Relaxed structures: Cd8SeTe7

In Cd8SeTe7, one Te atom in 21 (site 1 of 7) was replaced by P or Bi. All runs used one cell of 48 atoms, in which the atoms and the lattice relaxed.

Cd8SeTe7 (P3m1), relaxed in vdW-DF3-opt2 (Quantum ESPRESSO):
{"group": "P3m1", "cell": {"a": 4.597, "c": 30.186}, "sites": [["Cd", "1a", 0, 0, 0.1315], ["Cd", "1a", 0, 0, 0.3707], ["Cd", "1a", 0, 0, 0.6243], ["Cd", "1a", 0, 0, 0.8779], ["Cd", "1c", "2/3", "1/3", 0.0047], ["Cd", "1c", "2/3", "1/3", 0.2436], ["Cd", "1c", "2/3", "1/3", 0.4975], ["Cd", "1c", "2/3", "1/3", 0.7511], ["Se", "1a", 0, 0, 0.2199], ["Te", "1a", 0, 0, 0.4648], ["Te", "1a", 0, 0, 0.7184], ["Te", "1a", 0, 0, 0.972], ["Te", "1c", "2/3", "1/3", 0.0988], ["Te", "1c", "2/3", "1/3", 0.3381], ["Te", "1c", "2/3", "1/3", 0.5916], ["Te", "1c", "2/3", "1/3", 0.8452]]}

Cd8SeTe7 (P3m1), relaxed in r2SCAN+D4 (our DFT code):
{"group": "P3m1", "cell": {"a": 4.577, "c": 29.989}, "sites": [["Cd", "1a", 0, 0, 0.1221], ["Cd", "1a", 0, 0, 0.3758], ["Cd", "1a", 0, 0, 0.6295], ["Cd", "1a", 0, 0, 0.8684], ["Cd", "1c", "2/3", "1/3", 0.249], ["Cd", "1c", "2/3", "1/3", 0.5027], ["Cd", "1c", "2/3", "1/3", 0.7566], ["Cd", "1c", "2/3", "1/3", 0.9953], ["Se", "1a", 0, 0, 0.78], ["Te", "1a", 0, 0, 0.0278], ["Te", "1a", 0, 0, 0.2815], ["Te", "1a", 0, 0, 0.5352], ["Te", "1c", "2/3", "1/3", 0.1547], ["Te", "1c", "2/3", "1/3", 0.4084], ["Te", "1c", "2/3", "1/3", 0.662], ["Te", "1c", "2/3", "1/3", 0.901]]}

Cd8SeTe7 (P3m1), relaxed in r2SCAN0 (our DFT code):
{"group": "P3m1", "cell": {"a": 4.577, "c": 29.978}, "sites": [["Cd", "1a", 0, 0, 0.1222], ["Cd", "1a", 0, 0, 0.3758], ["Cd", "1a", 0, 0, 0.6295], ["Cd", "1a", 0, 0, 0.8686], ["Cd", "1c", "2/3", "1/3", 0.249], ["Cd", "1c", "2/3", "1/3", 0.5027], ["Cd", "1c", "2/3", "1/3", 0.7564], ["Cd", "1c", "2/3", "1/3", 0.9954], ["Se", "1a", 0, 0, 0.7801], ["Te", "1a", 0, 0, 0.0278], ["Te", "1a", 0, 0, 0.2815], ["Te", "1a", 0, 0, 0.5351], ["Te", "1c", "2/3", "1/3", 0.1546], ["Te", "1c", "2/3", "1/3", 0.4083], ["Te", "1c", "2/3", "1/3", 0.6619], ["Te", "1c", "2/3", "1/3", 0.901]]}

Cd8SeTe7 (P3m1), relaxed in HSE06 (our DFT code):
{"group": "P3m1", "cell": {"a": 4.602, "c": 30.133}, "sites": [["Cd", "1a", 0, 0, 0.1223], ["Cd", "1a", 0, 0, 0.3758], ["Cd", "1a", 0, 0, 0.6294], ["Cd", "1a", 0, 0, 0.8687], ["Cd", "1c", "2/3", "1/3", 0.249], ["Cd", "1c", "2/3", "1/3", 0.5026], ["Cd", "1c", "2/3", "1/3", 0.7563], ["Cd", "1c", "2/3", "1/3", 0.9955], ["Se", "1a", 0, 0, 0.7802], ["Te", "1a", 0, 0, 0.0279], ["Te", "1a", 0, 0, 0.2815], ["Te", "1a", 0, 0, 0.535], ["Te", "1c", "2/3", "1/3", 0.1547], ["Te", "1c", "2/3", "1/3", 0.4082], ["Te", "1c", "2/3", "1/3", 0.6617], ["Te", "1c", "2/3", "1/3", 0.9011]]}

P substituting for Te (site 1 of 7) in Cd8SeTe7 (P3m1), 1 in 21, relaxed in r2SCAN (our DFT code):
{"group": "P31m", "cell": {"a": 7.914, "c": 30.022}, "sites": [["Cd", "1a", 0, 0, 0.0162], ["Cd", "1a", 0, 0, 0.2413], ["Cd", "1a", 0, 0, 0.4965], ["Cd", "1a", 0, 0, 0.7524], ["Cd", "2b", "1/3", "2/3", 0.0072], ["Cd", "2b", "1/3", "2/3", 0.2389], ["Cd", "2b", "1/3", "2/3", 0.4968], ["Cd", "2b", "1/3", "2/3", 0.7532], ["Cd", "3c", 0, 0.6651, 0.3684], ["Cd", "3c", 0, 0.6667, 0.6248], ["Cd", "3c", 0, 0.668, 0.8811], ["Cd", "3c", 0, 0.6992, 0.1271], ["P", "1a", 0, 0, 0.0996], ["Se", "3c", 0, 0.6685, 0.2171], ["Te", "1a", 0, 0, 0.3369], ["Te", "1a", 0, 0, 0.5912], ["Te", "1a", 0, 0, 0.8463], ["Te", "2b", "1/3", "2/3", 0.1011], ["Te", "2b", "1/3", "2/3", 0.3352], ["Te", "2b", "1/3", "2/3", 0.5913], ["Te", "2b", "1/3", "2/3", 0.8472], ["Te", "3c", 0, 0.6661, 0.7191], ["Te", "3c", 0, 0.6663, 0.4635], ["Te", "3c", 0, 0.6724, 0.9748]]}

P substituting for Te (site 1 of 7) in Cd8SeTe7 (P3m1), 1 in 21, relaxed in PBEsol (our DFT code):
{"group": "P31m", "cell": {"a": 7.832, "c": 29.708}, "sites": [["Cd", "1a", 0, 0, 0.0159], ["Cd", "1a", 0, 0, 0.2413], ["Cd", "1a", 0, 0, 0.4965], ["Cd", "1a", 0, 0, 0.7524], ["Cd", "2b", "1/3", "2/3", 0.0072], ["Cd", "2b", "1/3", "2/3", 0.2389], ["Cd", "2b", "1/3", "2/3", 0.4969], ["Cd", "2b", "1/3", "2/3", 0.7532], ["Cd", "3c", 0, 0.665, 0.3685], ["Cd", "3c", 0, 0.6668, 0.6249], ["Cd", "3c", 0, 0.6679, 0.8812], ["Cd", "3c", 0, 0.6985, 0.1268], ["P", "1a", 0, 0, 0.0995], ["Se", "3c", 0, 0.6684, 0.217], ["Te", "1a", 0, 0, 0.3369], ["Te", "1a", 0, 0, 0.5912], ["Te", "1a", 0, 0, 0.8464], ["Te", "2b", "1/3", "2/3", 0.1011], ["Te", "2b", "1/3", "2/3", 0.3352], ["Te", "2b", "1/3", "2/3", 0.5914], ["Te", "2b", "1/3", "2/3", 0.8473], ["Te", "3c", 0, 0.6661, 0.7192], ["Te", "3c", 0, 0.6662, 0.4635], ["Te", "3c", 0, 0.6726, 0.9748]]}

P substituting for Te (site 1 of 7) in Cd8SeTe7 (P3m1), 1 in 21, relaxed in vdW-DF3-opt2 (Quantum ESPRESSO):
{"group": "P31m", "cell": {"a": 7.907, "c": 30.137}, "sites": [["Cd", "1a", 0, 0, 0.0162], ["Cd", "1a", 0, 0, 0.2416], ["Cd", "1a", 0, 0, 0.4967], ["Cd", "1a", 0, 0, 0.7525], ["Cd", "2b", "1/3", "2/3", 0.0073], ["Cd", "2b", "1/3", "2/3", 0.2388], ["Cd", "2b", "1/3", "2/3", 0.4971], ["Cd", "2b", "1/3", "2/3", 0.7534], ["Cd", "3c", 0, 0.6647, 0.3687], ["Cd", "3c", 0, 0.6668, 0.625], ["Cd", "3c", 0, 0.668, 0.8813], ["Cd", "3c", 0, 0.699, 0.1269], ["P", "1a", 0, 0, 0.0993], ["Se", "3c", 0, 0.6686, 0.2168], ["Te", "1a", 0, 0, 0.3369], ["Te", "1a", 0, 0, 0.591], ["Te", "1a", 0, 0, 0.8461], ["Te", "2b", "1/3", "2/3", 0.101], ["Te", "2b", "1/3", "2/3", 0.3349], ["Te", "2b", "1/3", "2/3", 0.5913], ["Te", "2b", "1/3", "2/3", 0.8471], ["Te", "3c", 0, 0.6661, 0.719], ["Te", "3c", 0, 0.6661, 0.4634], ["Te", "3c", 0, 0.6729, 0.9746]]}

P substituting for Te (site 1 of 7) in Cd8SeTe7 (P3m1), 1 in 21, relaxed in r2SCAN+D4 (our DFT code):
{"group": "P31m", "cell": {"a": 7.877, "c": 29.904}, "sites": [["Cd", "1a", 0, 0, 0.0162], ["Cd", "1a", 0, 0, 0.2412], ["Cd", "1a", 0, 0, 0.4965], ["Cd", "1a", 0, 0, 0.7524], ["Cd", "2b", "1/3", "2/3", 0.0073], ["Cd", "2b", "1/3", "2/3", 0.2387], ["Cd", "2b", "1/3", "2/3", 0.4968], ["Cd", "2b", "1/3", "2/3", 0.7532], ["Cd", "3c", 0, 0.665, 0.3684], ["Cd", "3c", 0, 0.6668, 0.6248], ["Cd", "3c", 0, 0.668, 0.8812], ["Cd", "3c", 0, 0.699, 0.1272], ["P", "1a", 0, 0, 0.0996], ["Se", "3c", 0, 0.6684, 0.2172], ["Te", "1a", 0, 0, 0.3368], ["Te", "1a", 0, 0, 0.5911], ["Te", "1a", 0, 0, 0.8463], ["Te", "2b", "1/3", "2/3", 0.1012], ["Te", "2b", "1/3", "2/3", 0.3351], ["Te", "2b", "1/3", "2/3", 0.5913], ["Te", "2b", "1/3", "2/3", 0.8472], ["Te", "3c", 0, 0.6661, 0.7191], ["Te", "3c", 0, 0.6662, 0.4634], ["Te", "3c", 0, 0.6726, 0.9748]]}

P substituting for Te (site 1 of 7) in Cd8SeTe7 (P3m1), 1 in 21, relaxed in HSE06 (our DFT code):
{"group": "P31m", "cell": {"a": 7.916, "c": 30.107}, "sites": [["Cd", "1a", 0, 0, 0.0155], ["Cd", "1a", 0, 0, 0.2426], ["Cd", "1a", 0, 0, 0.4967], ["Cd", "1a", 0, 0, 0.7519], ["Cd", "2b", "1/3", "2/3", 0.0066], ["Cd", "2b", "1/3", "2/3", 0.2402], ["Cd", "2b", "1/3", "2/3", 0.497], ["Cd", "2b", "1/3", "2/3", 0.7527], ["Cd", "3c", 0, 0.6651, 0.3691], ["Cd", "3c", 0, 0.6667, 0.6247], ["Cd", "3c", 0, 0.668, 0.8803], ["Cd", "3c", 0, 0.6992, 0.128], ["P", "1a", 0, 0, 0.0987], ["Se", "3c", 0, 0.6686, 0.2172], ["Te", "1a", 0, 0, 0.3374], ["Te", "1a", 0, 0, 0.5913], ["Te", "1a", 0, 0, 0.846], ["Te", "2b", "1/3", "2/3", 0.1002], ["Te", "2b", "1/3", "2/3", 0.3357], ["Te", "2b", "1/3", "2/3", 0.5914], ["Te", "2b", "1/3", "2/3", 0.8469], ["Te", "3c", 0, 0.6662, 0.719], ["Te", "3c", 0, 0.6663, 0.4638], ["Te", "3c", 0, 0.6723, 0.9742]]}

Bi substituting for Te (site 1 of 7) in Cd8SeTe7 (P3m1), 1 in 21, spin-polarized, relaxed in r2SCAN (our DFT code):
{"group": "P31m", "cell": {"a": 7.951, "c": 30.269}, "sites": [["Bi", "1a", 0, 0, 0.0963], ["Cd", "1a", 0, 0, 0.0026], ["Cd", "1a", 0, 0, 0.2438], ["Cd", "1a", 0, 0, 0.4978], ["Cd", "1a", 0, 0, 0.7512], ["Cd", "2b", "1/3", "2/3", 0.0042], ["Cd", "2b", "1/3", "2/3", 0.2454], ["Cd", "2b", "1/3", "2/3", 0.4977], ["Cd", "2b", "1/3", "2/3", 0.75], ["Cd", "3c", 0, 0.6649, 0.8768], ["Cd", "3c", 0, 0.6668, 0.6241], ["Cd", "3c", 0, 0.6678, 0.3714], ["Cd", "3c", 0, 0.6689, 0.1334], ["Se", "3c", 0, 0.6646, 0.2213], ["Te", "1a", 0, 0, 0.3382], ["Te", "1a", 0, 0, 0.5915], ["Te", "1a", 0, 0, 0.8449], ["Te", "2b", "1/3", "2/3", 0.0988], ["Te", "2b", "1/3", "2/3", 0.3394], ["Te", "2b", "1/3", "2/3", 0.5915], ["Te", "2b", "1/3", "2/3", 0.8438], ["Te", "3c", 0, 0.6643, 0.9705], ["Te", "3c", 0, 0.6669, 0.4652], ["Te", "3c", 0, 0.6674, 0.7179]]}

Bi substituting for Te (site 1 of 7) in Cd8SeTe7 (P3m1), 1 in 21, spin-polarized, relaxed in PBEsol (our DFT code):
{"group": "P31m", "cell": {"a": 7.868, "c": 29.957}, "sites": [["Bi", "1a", 0, 0, 0.0963], ["Cd", "1a", 0, 0, 0.0024], ["Cd", "1a", 0, 0, 0.2436], ["Cd", "1a", 0, 0, 0.4979], ["Cd", "1a", 0, 0, 0.7512], ["Cd", "2b", "1/3", "2/3", 0.0042], ["Cd", "2b", "1/3", "2/3", 0.2455], ["Cd", "2b", "1/3", "2/3", 0.4978], ["Cd", "2b", "1/3", "2/3", 0.75], ["Cd", "3c", 0, 0.6647, 0.8768], ["Cd", "3c", 0, 0.6668, 0.6241], ["Cd", "3c", 0, 0.668, 0.3715], ["Cd", "3c", 0, 0.6682, 0.1333], ["Se", "3c", 0, 0.6645, 0.2213], ["Te", "1a", 0, 0, 0.3382], ["Te", "1a", 0, 0, 0.5916], ["Te", "1a", 0, 0, 0.845], ["Te", "2b", "1/3", "2/3", 0.0987], ["Te", "2b", "1/3", "2/3", 0.3395], ["Te", "2b", "1/3", "2/3", 0.5916], ["Te", "2b", "1/3", "2/3", 0.8437], ["Te", "3c", 0, 0.6643, 0.9705], ["Te", "3c", 0, 0.6669, 0.4653], ["Te", "3c", 0, 0.6675, 0.7178]]}

Bi substituting for Te (site 1 of 7) in Cd8SeTe7 (P3m1), 1 in 21, spin-polarized, relaxed in r2SCAN+D4 (our DFT code):
{"group": "P31m", "cell": {"a": 7.914, "c": 30.154}, "sites": [["Bi", "1a", 0, 0, 0.0962], ["Cd", "1a", 0, 0, 0.0025], ["Cd", "1a", 0, 0, 0.2437], ["Cd", "1a", 0, 0, 0.4978], ["Cd", "1a", 0, 0, 0.7513], ["Cd", "2b", "1/3", "2/3", 0.0043], ["Cd", "2b", "1/3", "2/3", 0.2454], ["Cd", "2b", "1/3", "2/3", 0.4977], ["Cd", "2b", "1/3", "2/3", 0.75], ["Cd", "3c", 0, 0.6648, 0.8768], ["Cd", "3c", 0, 0.6668, 0.6241], ["Cd", "3c", 0, 0.6679, 0.3714], ["Cd", "3c", 0, 0.6691, 0.1335], ["Se", "3c", 0, 0.6646, 0.2214], ["Te", "1a", 0, 0, 0.3381], ["Te", "1a", 0, 0, 0.5915], ["Te", "1a", 0, 0, 0.845], ["Te", "2b", "1/3", "2/3", 0.0989], ["Te", "2b", "1/3", "2/3", 0.3393], ["Te", "2b", "1/3", "2/3", 0.5915], ["Te", "2b", "1/3", "2/3", 0.8437], ["Te", "3c", 0, 0.6642, 0.9705], ["Te", "3c", 0, 0.6669, 0.4652], ["Te", "3c", 0, 0.6675, 0.7178]]}
